Relaxed structures: Ca2PdAu3In2

In Ca2PdAu3In2, every In atom was replaced by Al, Ga or Cd. Each began in the structure of Ca2PdAu3In2, and the atoms and the lattice relaxed within its symmetry.

Ca2PdAu3In2 (P3m1), relaxed in PBEsol:
{"group": "P3m1", "cell": {"a": 4.665, "c": 9.007}, "sites": [["Au", "1a", 0, 0, 0.6529], ["Au", "1b", "1/3", "2/3", 0.1654], ["Au", "1b", "1/3", "2/3", 0.8425], ["Ca", "1a", 0, 0, 0.0003], ["Ca", "1b", "1/3", "2/3", 0.4981], ["In", "1c", "2/3", "1/3", 0.2641], ["In", "1c", "2/3", "1/3", 0.7458], ["Pd", "1a", 0, 0, 0.329]]}

Ca2PdAu3In2 (P3m1), relaxed in HSE06:
{"group": "P3m1", "cell": {"a": 4.728, "c": 9.113}, "sites": [["Au", "1a", 0, 0, 0.657], ["Au", "1b", "1/3", "2/3", 0.1652], ["Au", "1b", "1/3", "2/3", 0.8414], ["Ca", "1a", 0, 0, 0.001], ["Ca", "1b", "1/3", "2/3", 0.4978], ["In", "1c", "2/3", "1/3", 0.2638], ["In", "1c", "2/3", "1/3", 0.7444], ["Pd", "1a", 0, 0, 0.3276]]}

Ca2PdAu3In2 (P3m1), relaxed in HSEsol+SOC:
{"group": "P3m1", "cell": {"a": 4.659, "c": 8.979}, "sites": [["Au", "1a", 0, 0, 0.6589], ["Au", "1b", "1/3", "2/3", 0.165], ["Au", "1b", "1/3", "2/3", 0.8405], ["Ca", "1a", 0, 0, 0.0011], ["Ca", "1b", "1/3", "2/3", 0.4979], ["In", "1c", "2/3", "1/3", 0.262], ["In", "1c", "2/3", "1/3", 0.7447], ["Pd", "1a", 0, 0, 0.3282]]}

Ca2PdAu3Al2 (P3m1), relaxed in PBEsol:
{"group": "P3m1", "cell": {"a": 4.423, "c": 9.347}, "sites": [["Al", "1c", "2/3", "1/3", 0.2578], ["Al", "1c", "2/3", "1/3", 0.7477], ["Au", "1a", 0, 0, 0.6702], ["Au", "1b", "1/3", "2/3", 0.1773], ["Au", "1b", "1/3", "2/3", 0.8271], ["Ca", "1a", 0, 0, 0.0009], ["Ca", "1b", "1/3", "2/3", 0.4973], ["Pd", "1a", 0, 0, 0.3199]]}

Ca2PdAu3Al2 (P3m1), relaxed in HSE06:
{"group": "P3m1", "cell": {"a": 4.467, "c": 9.607}, "sites": [["Al", "1c", "2/3", "1/3", 0.2557], ["Al", "1c", "2/3", "1/3", 0.7488], ["Au", "1a", 0, 0, 0.6801], ["Au", "1b", "1/3", "2/3", 0.1834], ["Au", "1b", "1/3", "2/3", 0.8192], ["Ca", "1a", 0, 0, 0.0017], ["Ca", "1b", "1/3", "2/3", 0.4969], ["Pd", "1a", 0, 0, 0.3123]]}

Ca2PdAu3Al2 (P3m1), relaxed in HSEsol+SOC:
{"group": "P3m1", "cell": {"a": 4.411, "c": 9.457}, "sites": [["Al", "1c", "2/3", "1/3", 0.2547], ["Al", "1c", "2/3", "1/3", 0.7485], ["Au", "1a", 0, 0, 0.679], ["Au", "1b", "1/3", "2/3", 0.1815], ["Au", "1b", "1/3", "2/3", 0.8206], ["Ca", "1a", 0, 0, 0.0022], ["Ca", "1b", "1/3", "2/3", 0.4967], ["Pd", "1a", 0, 0, 0.315]]}

Ca2PdAu3Ga2 (P3m1), relaxed in PBEsol:
{"group": "P3m1", "cell": {"a": 4.447, "c": 9.18}, "sites": [["Au", "1a", 0, 0, 0.6637], ["Au", "1b", "1/3", "2/3", 0.1719], ["Au", "1b", "1/3", "2/3", 0.833], ["Ca", "1a", 0, 0, 0.0007], ["Ca", "1b", "1/3", "2/3", 0.4965], ["Ga", "1c", "2/3", "1/3", 0.2643], ["Ga", "1c", "2/3", "1/3", 0.7453], ["Pd", "1a", 0, 0, 0.3228]]}

Ca2PdAu3Ga2 (P3m1), relaxed in HSE06:
{"group": "P3m1", "cell": {"a": 4.508, "c": 9.338}, "sites": [["Au", "1a", 0, 0, 0.6709], ["Au", "1b", "1/3", "2/3", 0.1754], ["Au", "1b", "1/3", "2/3", 0.829], ["Ca", "1a", 0, 0, 0.0008], ["Ca", "1b", "1/3", "2/3", 0.4972], ["Ga", "1c", "2/3", "1/3", 0.2618], ["Ga", "1c", "2/3", "1/3", 0.7453], ["Pd", "1a", 0, 0, 0.3178]]}

Ca2PdAu3Ga2 (P3m1), relaxed in HSEsol+SOC:
{"group": "P3m1", "cell": {"a": 4.438, "c": 9.227}, "sites": [["Au", "1a", 0, 0, 0.672], ["Au", "1b", "1/3", "2/3", 0.1748], ["Au", "1b", "1/3", "2/3", 0.8289], ["Ca", "1a", 0, 0, 0.0016], ["Ca", "1b", "1/3", "2/3", 0.4967], ["Ga", "1c", "2/3", "1/3", 0.2598], ["Ga", "1c", "2/3", "1/3", 0.7455], ["Pd", "1a", 0, 0, 0.3187]]}

Ca2PdAu3Cd2 (P3m1), relaxed in PBEsol:
{"group": "P3m1", "cell": {"a": 4.661, "c": 8.93}, "sites": [["Au", "1a", 0, 0, 0.6535], ["Au", "1b", "1/3", "2/3", 0.1646], ["Au", "1b", "1/3", "2/3", 0.8413], ["Ca", "1a", 0, 0, 0.0015], ["Ca", "1b", "1/3", "2/3", 0.497], ["Cd", "1c", "2/3", "1/3", 0.2619], ["Cd", "1c", "2/3", "1/3", 0.7469], ["Pd", "1a", 0, 0, 0.3316]]}

Ca2PdAu3Cd2 (P3m1), relaxed in HSE06:
{"group": "P3m1", "cell": {"a": 4.732, "c": 9.092}, "sites": [["Au", "1a", 0, 0, 0.6566], ["Au", "1b", "1/3", "2/3", 0.1644], ["Au", "1b", "1/3", "2/3", 0.8395], ["Ca", "1a", 0, 0, 0.0015], ["Ca", "1b", "1/3", "2/3", 0.497], ["Cd", "1c", "2/3", "1/3", 0.2622], ["Cd", "1c", "2/3", "1/3", 0.7459], ["Pd", "1a", 0, 0, 0.3312]]}

Ca2PdAu3Cd2 (P3m1), relaxed in HSEsol+SOC:
{"group": "P3m1", "cell": {"a": 4.66, "c": 8.943}, "sites": [["Au", "1a", 0, 0, 0.659], ["Au", "1b", "1/3", "2/3", 0.1646], ["Au", "1b", "1/3", "2/3", 0.8383], ["Ca", "1a", 0, 0, 0.0014], ["Ca", "1b", "1/3", "2/3", 0.4973], ["Cd", "1c", "2/3", "1/3", 0.26], ["Cd", "1c", "2/3", "1/3", 0.7463], ["Pd", "1a", 0, 0, 0.3314]]}

Ca2PdAu3Cd2 (P3m1), held on the lattice of Ca2PdAu3In2, relaxed in r2SCAN:
{"group": "P3m1", "cell": {"a": 4.693, "c": 9.144}, "sites": [["Au", "1a", 0, 0, 0.6502], ["Au", "1b", "1/3", "2/3", 0.1648], ["Au", "1b", "1/3", "2/3", 0.8435], ["Ca", "1a", 0, 0, 0.0016], ["Ca", "1b", "1/3", "2/3", 0.4965], ["Cd", "1c", "2/3", "1/3", 0.262], ["Cd", "1c", "2/3", "1/3", 0.7477], ["Pd", "1a", 0, 0, 0.3319]]}

Ca2PdAu3Cd2 (P3m1), held on the lattice of Ca2PdAu3In2, relaxed in PBEsol:
{"group": "P3m1", "cell": {"a": 4.664, "c": 9.008}, "sites": [["Au", "1a", 0, 0, 0.653], ["Au", "1b", "1/3", "2/3", 0.1649], ["Au", "1b", "1/3", "2/3", 0.8416], ["Ca", "1a", 0, 0, 0.0016], ["Ca", "1b", "1/3", "2/3", 0.4968], ["Cd", "1c", "2/3", "1/3", 0.2618], ["Cd", "1c", "2/3", "1/3", 0.747], ["Pd", "1a", 0, 0, 0.3315]]}

Ca2PdAu3Cd2 (P3m1), held on the lattice of Ca2PdAu3In2, relaxed in HSE06:
{"group": "P3m1", "cell": {"a": 4.728, "c": 9.115}, "sites": [["Au", "1a", 0, 0, 0.6565], ["Au", "1b", "1/3", "2/3", 0.1644], ["Au", "1b", "1/3", "2/3", 0.8395], ["Ca", "1a", 0, 0, 0.0015], ["Ca", "1b", "1/3", "2/3", 0.4969], ["Cd", "1c", "2/3", "1/3", 0.2617], ["Cd", "1c", "2/3", "1/3", 0.7463], ["Pd", "1a", 0, 0, 0.3314]]}

Ca2PdAu3Cd2 (P3m1), held on the lattice of Ca2PdAu3In2, relaxed in HSEsol+SOC:
{"group": "P3m1", "cell": {"a": 4.659, "c": 8.981}, "sites": [["Au", "1a", 0, 0, 0.659], ["Au", "1b", "1/3", "2/3", 0.1647], ["Au", "1b", "1/3", "2/3", 0.8383], ["Ca", "1a", 0, 0, 0.0014], ["Ca", "1b", "1/3", "2/3", 0.4972], ["Cd", "1c", "2/3", "1/3", 0.2599], ["Cd", "1c", "2/3", "1/3", 0.7462], ["Pd", "1a", 0, 0, 0.3314]]}
